Relaxed structures: Ca4PdAu2Ag

Films of Ca4PdAu2Ag with (11-20) faces were cut to different thicknesses. Each has the bulk's composition, and bare surfaces. Indices refer to the conventional cell of the ordered crystal (R-3m). On the cubic axes of the simpler crystal in which Pd and Ag aren't told apart, (11-20) is of the type {110}. The in-plane lattice was held at the bulk's, and all atoms relaxed.

Ca4PdAu2Ag (R-3m), relaxed in PBEsol:
{"group": "R-3m", "cell": {"a": 5.041, "c": 24.632}, "sites": [["Ag", "3b", 0, 0, 0.5], ["Au", "6c", 0, 0, 0.2483], ["Ca", "6c", 0, 0, 0.1219], ["Ca", "6c", 0, 0, 0.3721], ["Pd", "3a", 0, 0, 0]]}

The (11-20) surface of Ca4PdAu2Ag (R-3m), 5.0 Å film, relaxed in r2SCAN:
16
Lattice="8.8008 -0.0028 0 -2.9476 8.3189 0 0 0 15.5201" pbc="T T F"
Ca 4.484 3.324 6.304
Ca 1.369 4.992 6.304
Ca 7.428 1.198 6.352
Ca -1.575 7.118 6.352
Ag 4.4 -0.001 6.745
Au 1.619 1.974 6.877
Au 4.234 6.342 6.877
Pd -1.474 4.159 7.013
Pd 0 0 8.507
Au 5.708 2.183 8.643
Au 0.145 6.133 8.643
Ag 2.927 4.158 8.775
Ca 2.843 0.833 9.216
Ca -0.102 2.958 9.168
Ca 5.955 5.358 9.168
Ca 3.01 7.483 9.216

The (11-20) surface of Ca4PdAu2Ag (R-3m), 5.0 Å film, relaxed in PBEsol:
16
Lattice="8.7109 -0.0012 0 -2.916 8.2297 0 0 0 15.5201" pbc="T T F"
Ca 4.443 3.294 6.29
Ca 1.352 4.935 6.29
Ca 7.351 1.183 6.366
Ca -1.556 7.046 6.366
Ag 4.355 -0.001 6.799
Au 1.62 1.943 6.899
Au 4.175 6.285 6.899
Pd -1.458 4.115 7.018
Pd 0 0 8.503
Au 5.633 2.17 8.621
Au 0.162 6.058 8.621
Ag 2.897 4.114 8.721
Ca 2.81 0.82 9.23
Ca -0.098 2.931 9.154
Ca 5.893 5.298 9.154
Ca 2.985 7.409 9.23

The (11-20) surface of Ca4PdAu2Ag (R-3m), 7.6 Å film, relaxed in r2SCAN:
24
Lattice="8.8008 -0.0028 0 -2.9476 8.3189 0 0 0 18.0401" pbc="T T F"
Ag 4.4 -0.001 6.406
Ca 4.529 3.295 6.401
Ca 1.324 5.021 6.401
Ca 7.475 1.186 6.482
Ca -1.622 7.13 6.482
Au 1.724 1.93 6.638
Au 4.129 6.386 6.638
Pd -1.474 4.159 6.932
Pd 0 0 9.02
Ca 2.994 0.917 9.02
Au 5.912 2.262 9.02
Ca 0.099 2.978 9.02
Ag 2.927 4.158 9.02
Ca 5.754 5.338 9.02
Au -0.059 6.054 9.02
Ca 2.86 7.399 9.02
Pd -1.474 4.159 11.108
Au 1.724 1.93 11.402
Au 4.129 6.386 11.402
Ag 4.4 -0.001 11.634
Ca 7.475 1.186 11.558
Ca 4.529 3.295 11.639
Ca 1.324 5.021 11.639
Ca -1.622 7.13 11.558

The (11-20) surface of Ca4PdAu2Ag (R-3m), 7.6 Å film, relaxed in PBEsol:
24
Lattice="8.7109 -0.0012 0 -2.916 8.2297 0 0 0 18.0401" pbc="T T F"
Ag 4.355 -0.001 6.437
Ca 4.487 3.266 6.425
Ca 1.308 4.963 6.425
Ca 7.401 1.179 6.504
Ca -1.606 7.049 6.504
Au 1.728 1.894 6.654
Au 4.067 6.335 6.654
Pd -1.458 4.115 6.981
Pd 0 0 9.02
Ca 2.975 0.901 9.02
Au 5.871 2.259 9.02
Ca 0.124 2.93 9.02
Ag 2.897 4.114 9.02
Ca 5.671 5.299 9.02
Au -0.076 5.969 9.02
Ca 2.819 7.327 9.02
Pd -1.458 4.115 11.059
Au 1.728 1.894 11.386
Au 4.067 6.335 11.386
Ca 7.401 1.179 11.536
Ca -1.606 7.049 11.536
Ag 4.355 -0.001 11.604
Ca 4.487 3.266 11.615
Ca 1.308 4.963 11.615

The (11-20) surface of Ca4PdAu2Ag (R-3m), 10.1 Å film, relaxed in r2SCAN:
32
Lattice="8.8008 -0.0028 0 -2.9476 8.3189 0 0 0 20.5602" pbc="T T F"
Ca 4.524 3.259 6.268
Ca 1.329 5.057 6.268
Ca 7.46 1.151 6.41
Ca -1.607 7.165 6.41
Ag 4.4 -0.001 6.612
Au 1.61 2.03 6.759
Au 4.243 6.286 6.759
Pd -1.474 4.159 6.887
Ag 2.927 4.158 8.712
Pd 0 0 8.776
Au 5.806 2.151 8.776
Au 0.047 6.165 8.776
Ca 2.907 0.972 9.114
Ca -0.033 3.064 9.113
Ca 5.886 5.252 9.113
Ca 2.946 7.344 9.114
Ca 7.36 1.092 11.448
Ca 4.42 3.185 11.446
Ca 1.433 5.131 11.446
Ca -1.507 7.224 11.448
Ag 4.4 -0.001 11.848
Au 1.521 2.006 11.784
Pd -1.474 4.159 11.784
Au 4.333 6.31 11.784
Pd 0 0 13.673
Au 5.717 2.127 13.801
Au 0.136 6.189 13.801
Ag 2.927 4.158 13.949
Ca -0.133 3.006 14.15
Ca 5.986 5.31 14.15
Ca 2.803 0.898 14.292
Ca 3.05 7.418 14.292

The (11-20) surface of Ca4PdAu2Ag (R-3m), 10.1 Å film, relaxed in PBEsol:
32
Lattice="8.7109 -0.0012 0 -2.916 8.2297 0 0 0 20.5602" pbc="T T F"
Ca 4.474 3.227 6.288
Ca 1.321 5.002 6.288
Ca 7.383 1.138 6.426
Ca -1.588 7.091 6.426
Ag 4.355 -0.001 6.689
Au 1.599 2 6.805
Au 4.196 6.229 6.805
Pd -1.458 4.115 6.927
Ag 2.897 4.114 8.704
Pd 0 0 8.764
Au 5.75 2.13 8.76
Au 0.045 6.099 8.76
Ca 2.876 0.96 9.143
Ca -0.031 3.028 9.124
Ca 5.826 5.201 9.124
Ca 2.919 7.268 9.143
Ca 7.284 1.086 11.436
Ca 4.377 3.153 11.417
Ca 1.418 5.075 11.417
Ca -1.489 7.143 11.436
Au 1.503 1.984 11.8
Pd -1.458 4.115 11.796
Au 4.292 6.245 11.8
Ag 4.355 -0.001 11.856
Pd 0 0 13.633
Au 5.654 2.114 13.755
Au 0.141 6.115 13.755
Ag 2.897 4.114 13.871
Ca -0.13 2.976 14.134
Ca 5.925 5.253 14.134
Ca 2.779 0.887 14.272
Ca 3.016 7.341 14.272

The (11-20) surface of Ca4PdAu2Ag (R-3m), 12.6 Å film, relaxed in r2SCAN:
40
Lattice="8.8008 -0.0028 0 -2.9476 8.3189 0 0 0 23.0802" pbc="T T F"
Ca 4.515 3.264 6.287
Ca 1.338 5.052 6.287
Ca 7.463 1.163 6.401
Ca -1.61 7.153 6.401
Ag 4.4 -0.001 6.512
Au 1.619 2.017 6.694
Au 4.234 6.299 6.694
Pd -1.474 4.159 6.862
Pd 0 0 8.828
Au 5.82 2.153 8.829
Ag 2.927 4.158 8.805
Au 0.034 6.163 8.829
Ca 2.906 0.96 9.029
Ca 2.947 7.357 9.029
Ca -0.031 3.059 9.081
Ca 5.884 5.257 9.081
Ag 4.4 -0.001 11.54
Ca 7.393 1.068 11.54
Au 1.55 2.048 11.54
Ca 4.462 3.146 11.54
Pd -1.474 4.159 11.54
Ca 1.391 5.17 11.54
Au 4.303 6.268 11.54
Ca -1.54 7.248 11.54
Ca -0.031 3.059 14
Ca 5.884 5.257 14
Ca 2.906 0.96 14.052
Ca 2.947 7.357 14.052
Pd 0 0 14.252
Au 5.82 2.153 14.251
Ag 2.927 4.158 14.276
Au 0.034 6.163 14.251
Pd -1.474 4.159 16.218
Au 1.619 2.017 16.386
Au 4.234 6.299 16.386
Ag 4.4 -0.001 16.568
Ca 7.463 1.163 16.679
Ca -1.61 7.153 16.679
Ca 4.515 3.264 16.793
Ca 1.338 5.052 16.793

The (11-20) surface of Ca4PdAu2Ag (R-3m), 12.6 Å film, relaxed in PBEsol:
40
Lattice="8.7109 -0.0012 0 -2.916 8.2297 0 0 0 23.0802" pbc="T T F"
Ca 4.465 3.226 6.332
Ca 1.33 5.003 6.332
Ca 7.384 1.146 6.446
Ca -1.589 7.082 6.446
Ag 4.355 -0.001 6.585
Au 1.604 1.993 6.747
Au 4.191 6.236 6.747
Pd -1.458 4.115 6.913
Au 5.767 2.136 8.847
Ag 2.897 4.114 8.825
Au 0.027 6.092 8.847
Pd 0 0 8.851
Ca 2.881 0.951 9.059
Ca -0.024 3.026 9.104
Ca 5.819 5.203 9.104
Ca 2.914 7.278 9.059
Ag 4.355 -0.001 11.54
Ca 7.315 1.062 11.54
Au 1.532 2.023 11.54
Ca 4.416 3.116 11.54
Pd -1.458 4.115 11.54
Ca 1.379 5.113 11.54
Au 4.263 6.206 11.54
Ca -1.52 7.167 11.54
Ca 2.881 0.951 14.021
Ca -0.024 3.026 13.977
Ca 5.819 5.203 13.977
Ca 2.914 7.278 14.021
Pd 0 0 14.229
Au 5.767 2.136 14.233
Au 0.027 6.092 14.233
Ag 2.897 4.114 14.255
Pd -1.458 4.115 16.167
Au 1.604 1.993 16.333
Au 4.191 6.236 16.333
Ag 4.355 -0.001 16.495
Ca 7.384 1.146 16.635
Ca -1.589 7.082 16.635
Ca 4.465 3.226 16.749
Ca 1.33 5.003 16.749
